Relaxed structures: GaAlN2

In GaAlN2, one Ga atom in 8 was replaced by Si or Sn. All runs used one cell of 32 atoms, in which the atoms and the lattice relaxed.

Sn substituting for Ga in GaAlN2 (Pmn21), 1 in 8, relaxed in PBEsol (VASP):
32
Lattice="0 5.4907 5.1461 0 -5.5051 5.1614 6.3381 -0.0072 5.1538" pbc="T T T"
Ga 1.585 -0.476 2.587
N 3.185 0.474 3.146
Al 1.585 -2.32 5.121
Ga 3.198 0.488 5.1
Al 1.585 3.147 5.223
N 1.585 -0.479 5.58
N 0.013 -3.149 5.83
N 3.156 -3.149 5.83
N 4.739 -0.501 5.769
N 3.195 2.322 5.832
Al 3.183 -3.233 7.747
Sn 1.585 -0.51 7.72
Ga 4.753 -0.491 7.726
Al 3.199 2.321 7.743
Al 6.324 2.264 7.739
N 6.322 0.467 8.299
N 4.735 -2.333 8.407
N 3.26 0.555 8.408
N 1.585 3.137 8.353
N 4.773 3.165 8.399
N 1.585 -2.515 8.489
Al 4.761 -2.308 10.327
Ga 6.309 0.481 10.254
Al 4.746 3.19 10.319
Ga 6.325 -5.03 10.371
Ga 3.183 0.468 10.364
N 1.585 -0.522 10.911
N 4.769 -0.509 10.922
N 6.312 2.315 10.986
Ga 4.754 -0.498 12.88
Al 6.308 2.314 12.897
N 6.247 0.548 13.562
